Relaxed structures: Si4C3Ge

In Si4C3Ge, one Si atom in 16 was replaced by B, P or Ga. All runs used one cell of 32 atoms, in which the atoms and the lattice relaxed.

Si4C3Ge (I-42m), relaxed in PBE (VASP):
{"group": "I-42m", "cell": {"a": 4.695, "c": 9.257}, "sites": [["C", "2b", 0, 0, 0.5], ["C", "4d", 0, 0.5, 0.25], ["Ge", "2a", 0, 0, 0], ["Si", "8i", 0.2182, 0.2182, 0.6364]]}

B substituting for Si in Si4C3Ge (I-42m), 1 in 16, relaxed in PBE (VASP):
32
Lattice="4.6395 -4.6395 -0.0078 -4.6367 -4.6367 0 0.0062 4.6305 -9.2526" pbc="T T T"
C 2.312 -2.312 -9.234
Ge 0.019 -0.019 -9.207
Si 1.285 -3.333 -7.951
Si 3.333 -1.285 -7.951
Si -1.294 -1.359 -7.947
Si 1.359 1.294 -7.947
C -0.074 -2.417 -6.856
C -2.317 -0.012 -6.936
C 2.417 0.074 -6.856
C 0.012 2.317 -6.936
B -0.968 -3.669 -5.918
Si -3.632 -1.005 -5.887
Si 1.011 -1.011 -5.897
Si -1.006 1.006 -5.894
Ge -2.2 -2.437 -4.763
C -0.073 -4.564 -4.723
Ge 2.32 -2.32 -4.637
C -0.001 0.001 -4.618
Si -1.008 -5.61 -3.394
Si -3.596 -3.604 -3.389
Si 0.973 -3.629 -3.394
Si -1.032 -1.041 -3.389
C 0.015 -6.936 -2.354
C 2.299 -4.652 -2.354
C -2.314 -4.628 -2.31
C -0.009 -2.322 -2.31
Si 1.304 -5.94 -1.273
Si 3.327 -3.327 -1.312
Si 1.309 -1.309 -1.274
Si -1.308 -3.329 -1.231
Ge 4.632 -4.632 -0.016
C 2.322 -2.322 -0.016

P substituting for Si in Si4C3Ge (I-42m), 1 in 16, relaxed in PBE (VASP):
32
Lattice="4.7018 -4.7018 -0.0044 -4.7053 -4.7053 0 0.0062 4.6991 -9.1641" pbc="T T T"
C 2.349 -2.349 -9.149
Ge 0.025 -0.025 -9.138
Si 1.329 -3.395 -7.913
Si -1.34 -1.344 -7.907
Si 3.395 -1.329 -7.913
Si 1.344 1.34 -7.907
C -2.348 -0.006 -6.88
C 0.006 2.348 -6.88
C -0.03 -2.388 -6.845
C 2.388 0.03 -6.845
Si -3.684 -1.022 -5.883
P -1.029 -3.676 -5.825
Si 1.016 -1.016 -5.819
Si -1.012 1.012 -5.846
C -0.024 -4.681 -4.638
Ge 2.358 -2.358 -4.589
Ge -2.358 -2.347 -4.583
C 0.002 -0.002 -4.573
Si -1.031 -5.719 -3.327
Si -3.678 -3.7 -3.318
Si 1.014 -3.674 -3.327
Si -1.006 -1.027 -3.318
C 0.014 -7.046 -2.315
C -2.344 -4.703 -2.285
C 2.341 -4.719 -2.315
C -0.003 -2.361 -2.285
Si 1.329 -6.034 -1.262
Si 3.371 -3.371 -1.285
Si 1.331 -1.331 -1.262
Si -1.323 -3.383 -1.23
C 2.353 -2.353 -0.014
Ge -0.005 0.005 -0.019

Ga substituting for Si in Si4C3Ge (I-42m), 1 in 16, relaxed in PBE (VASP):
32
Lattice="4.6633 -4.6633 0.0188 -4.71 -4.71 0 0.0048 4.7053 -9.3749" pbc="T T T"
C -2.376 -2.334 -9.35
Ge -0.037 -4.673 -9.322
Si 1.286 -3.313 -8.084
Si -1.338 -1.288 -8.097
Si 3.313 -1.286 -8.084
Si 1.288 1.338 -8.097
C 0.015 -2.241 -7.089
C 2.241 -0.015 -7.089
C -2.361 0.017 -7.026
C -0.017 2.361 -7.026
Ga -1.012 -3.698 -6.029
Si -3.691 -1.019 -5.986
Si 0.998 -0.998 -5.989
Si -1.037 1.037 -5.957
Ge 2.304 -2.304 -4.674
C -0.013 0.013 -4.686
C 0.042 -4.752 -4.551
Ge -2.366 -2.344 -4.649
Si -1.054 -5.744 -3.368
Si -3.699 -3.688 -3.393
Si 1.034 -3.656 -3.368
Si -1.022 -1.012 -3.393
C -0.047 -7.048 -2.298
C -2.376 -4.705 -2.34
C 2.338 -4.663 -2.298
C -0.005 -2.334 -2.34
Si 1.291 -6.001 -1.261
Si -1.348 -3.362 -1.313
Si 1.31 -1.31 -1.264
Si 3.357 -3.357 -1.23
Ge -0.048 -4.662 -0.025
C -2.348 -2.362 -0.024
